Magnetic moments of La2Cr2In (Pbam)

The starting structure is that of La2Ni2In (Pbam), with Ni replaced by Cr.

VASP relaxed the atoms and the lattice in PBE, with PBE PAW potentials (Cr_pv, In_d, La), a 520 eV cutoff, Gaussian smearing of 0.1 eV and 4×4×3 k-points along the computed cell's own vectors. The spins are collinear and spin–orbit coupling is left out, so no moment has an orbital part. An atom's moment is the part within a sphere round it, so the atoms' moments needn't add up to the cell's. In a test, such moments on V to Ni lay typically 0.2 to 0.4 μB from measured ordered moments. In a test, a search of spin orders like the one below ended with antiparallel spins for three in four known antiferromagnets, and with parallel ones for seven in eight ferromagnets.

Computing times, on virtual CPUs of a shared Intel Xeon server
Method | k-points | Work | Runs | Total CPU time
PBE (VASP) | 4×4×3 | 1 cell of 20 atoms, relaxed | 17 | 25 h
A total includes any relaxation, mostly from another method's geometry, and further runs for band edges, spin states, other properties or references, whose cells and meshes can differ.

A machine-learned potential finds that the relaxed structure, once disturbed, distorts and gains about 11 meV per atom or more. The atoms moved far, or the cell changed much in shape, as it relaxed. So its bonds may not be those of the starting structure. The relaxed crystal lies within 0.1 Å of the higher symmetry P4/mbm. In a test of crystals so near a higher symmetry, about one in twenty had stopped over 1 meV per atom short of its minimum. The PBE formation energy is against the pure elements, each relaxed by the same method, and has no fitted corrections. In a test on known compounds, such values lay typically 0.05 eV per atom from measured enthalpies, and over 0.18 in one case of ten.

The crystal is orthorhombic (Pbam). Its 20-atom cell in POSCAR format:
La2Cr2In
1.0
7.2077 0 0
0 7.2679 0
0 0 9.6352
Cr In La
8 4 8
Direct
0.1033 0.3954 0
0.8967 0.6046 0
0.3967 0.8954 0
0.6033 0.1046 0
0.1033 0.3954 0.5
0.8967 0.6046 0.5
0.3967 0.8954 0.5
0.6033 0.1046 0.5
0.5 0.5 0
0 0 0
0.5 0.5 0.5
0 0 0.5
0.681 0.8187 0.25
0.319 0.1813 0.25
0.819 0.3187 0.25
0.181 0.6813 0.25
0.681 0.8187 0.75
0.319 0.1813 0.75
0.819 0.3187 0.75
0.181 0.6813 0.75

Spin moments in μB, in the same order of atoms:
PBE: 2.67 −2.67 2.67 −2.67 −2.67 2.67 −2.67 2.67 0.00 0.00 0.00 0.00 0.00 0.00 0.00 0.00 0.00 0.00 0.00 0.00

Net spin moment of the 20-atom cell: PBE gives 0.00 μB
Formation energy: PBE gives 0.127 eV/atom
Volume: PBE gives 25.24 Å³ per atom

In PBE the state given has antiparallel spins that cancel, and no gap or one of under 0.1 eV. Its spins started with sizes of 3 μB on Cr. The cell was doubled to hold this order. The crystal was first relaxed from a start with parallel spins, and two other patterns of signs were then tried at that geometry. The lower lay 67 meV per atom of Cr below the first state, so it was relaxed in its turn and is the one given. The first had parallel spins, with a net moment of 2.84 μB for this cell. An order that wasn't tried may lie lower. The relaxation kept the symmetry of the atoms and their starting spins. Any distortions of under 0.02 Å were then averaged out.

As the formation energy is positive, the crystal is unstable against its elements in this method.